Relaxed structures: Sr3Ti2O6

Films of Sr3Ti2O6 with (101) faces were cut to different thicknesses. Each has the bulk's composition, and bare surfaces. Indices refer to the conventional cell of the ordered crystal (I4/mmm). The in-plane lattice was held at the bulk's, and all atoms relaxed.

The (101) surface of Sr3Ti2O6 (I4/mmm), 3.8 Å film, relaxed in r2SCAN:
11
Lattice="3.908 0 0 -1.954 10.2275 0 0 0 16.1427" pbc="T T F"
O 0 1.395 6.428
Ti 1.954 1.7 6.706
Sr 1.954 5.771 7.214
O 1.954 3.367 7.403
O 0 7.9 7.866
Sr 1.954 9.466 8.071
O 1.954 0.804 8.277
O 0 5.337 8.74
Sr 0 2.934 8.929
Ti 0 7.004 9.437
O 1.954 7.31 9.715

The (101) surface of Sr3Ti2O6 (I4/mmm), 3.8 Å film, relaxed in PBEsol:
11
Lattice="3.8953 0 0 -1.9476 10.0947 0 0 0 16.1427" pbc="T T F"
O 0 1.346 6.427
Ti 1.948 1.659 6.693
Sr 1.948 5.718 7.277
O 1.948 3.335 7.373
O 0 7.787 7.843
Sr 1.948 9.343 8.071
O 1.948 0.805 8.299
O 0 5.257 8.769
Sr 0 2.873 8.866
Ti 0 6.933 9.45
O 1.948 7.246 9.715

The (101) surface of Sr3Ti2O6 (I4/mmm), 7.6 Å film, relaxed in r2SCAN:
22
Lattice="3.908 0 0 -1.954 10.2275 0 0 0 19.9647" pbc="T T F"
O 0 1.395 6.386
Ti 1.954 1.772 6.643
O 1.954 3.458 7.235
Sr 1.954 5.887 7.577
O 0 7.661 7.713
Sr 1.954 9.476 8.035
O 1.954 0.901 8.314
Sr 0 2.838 8.881
O 0 5.28 9.296
Ti 0 7.329 9.595
O 1.954 7.37 9.664
O 0 0.573 10.301
Ti 1.954 0.615 10.37
O 1.954 2.663 10.669
Sr 1.954 5.105 11.083
O 0 7.042 11.651
Sr 1.954 8.695 11.929
O 1.954 0.282 12.252
Sr 0 2.057 12.388
O 0 4.485 12.73
Ti 0 6.171 13.322
O 1.954 6.549 13.579

The (101) surface of Sr3Ti2O6 (I4/mmm), 7.6 Å film, relaxed in PBEsol:
22
Lattice="3.8953 0 0 -1.9476 10.0947 0 0 0 19.9647" pbc="T T F"
O 0 1.353 6.382
Ti 1.948 1.729 6.65
O 1.948 3.421 7.232
Sr 1.948 5.824 7.622
O 0 7.541 7.699
Sr 1.948 9.35 8.041
O 1.948 0.889 8.329
Sr 0 2.798 8.873
O 0 5.206 9.312
Ti 0 7.237 9.611
O 1.948 7.298 9.669
O 0 0.542 10.296
Ti 1.948 0.604 10.354
O 1.948 2.634 10.653
Sr 1.948 5.042 11.092
O 0 6.951 11.636
Sr 1.948 8.585 11.924
O 1.948 0.299 12.266
Sr 0 2.016 12.342
O 0 4.42 12.733
Ti 0 6.111 13.315
O 1.948 6.487 13.583

The (101) surface of Sr3Ti2O6 (I4/mmm), 11.5 Å film, relaxed in r2SCAN:
33
Lattice="3.908 0 0 -1.954 10.2275 0 0 0 23.7868" pbc="T T F"
O 0 1.368 6.368
Ti 1.954 1.757 6.643
O 1.954 3.451 7.206
Sr 1.954 5.867 7.575
O 0 7.614 7.679
Sr 1.954 9.468 8.056
O 1.954 0.931 8.321
Sr 0 2.848 8.904
O 0 5.258 9.286
Ti 0 7.271 9.576
O 1.954 7.345 9.623
O 0 0.587 10.3
Ti 1.954 0.695 10.355
O 1.954 2.673 10.679
Sr 1.954 5.138 11.2
O 0 6.98 11.563
Sr 1.954 8.705 11.893
O 1.954 0.202 12.224
Sr 0 2.044 12.587
O 0 4.509 13.108
Ti 0 6.487 13.431
O 1.954 6.595 13.486
Ti 0 10.139 14.211
O 1.954 10.064 14.163
O 1.954 1.924 14.5
Sr 1.954 4.334 14.883
O 0 6.251 15.465
Sr 1.954 7.942 15.731
O 0 9.795 16.108
Sr 0 1.315 16.211
O 0 3.731 16.581
Ti 0 5.425 17.144
O 1.954 5.814 17.419

The (101) surface of Sr3Ti2O6 (I4/mmm), 11.5 Å film, relaxed in PBEsol:
33
Lattice="3.8953 0 0 -1.9476 10.0947 0 0 0 23.7868" pbc="T T F"
O 0 1.344 6.388
Ti 1.948 1.726 6.664
O 1.948 3.418 7.231
Sr 1.948 5.811 7.603
O 0 7.524 7.688
Sr 1.948 9.351 8.065
O 1.948 0.915 8.344
Sr 0 2.811 8.908
O 0 5.192 9.301
Ti 0 7.174 9.595
O 1.948 7.27 9.635
O 0 0.567 10.304
Ti 1.948 0.691 10.355
O 1.948 2.647 10.685
Sr 1.948 5.079 11.21
O 0 6.897 11.561
Sr 1.948 8.592 11.893
O 1.948 0.192 12.225
Sr 0 2.01 12.577
O 0 4.441 13.102
Ti 0 6.397 13.431
O 1.948 6.522 13.483
O 1.948 9.914 14.152
Ti 0 10.009 14.192
O 1.948 1.897 14.485
Sr 1.948 4.278 14.879
O 0 6.174 15.443
Sr 1.948 7.833 15.721
O 0 9.659 16.099
Sr 0 1.278 16.184
O 0 3.671 16.556
Ti 0 5.363 17.123
O 1.948 5.744 17.398
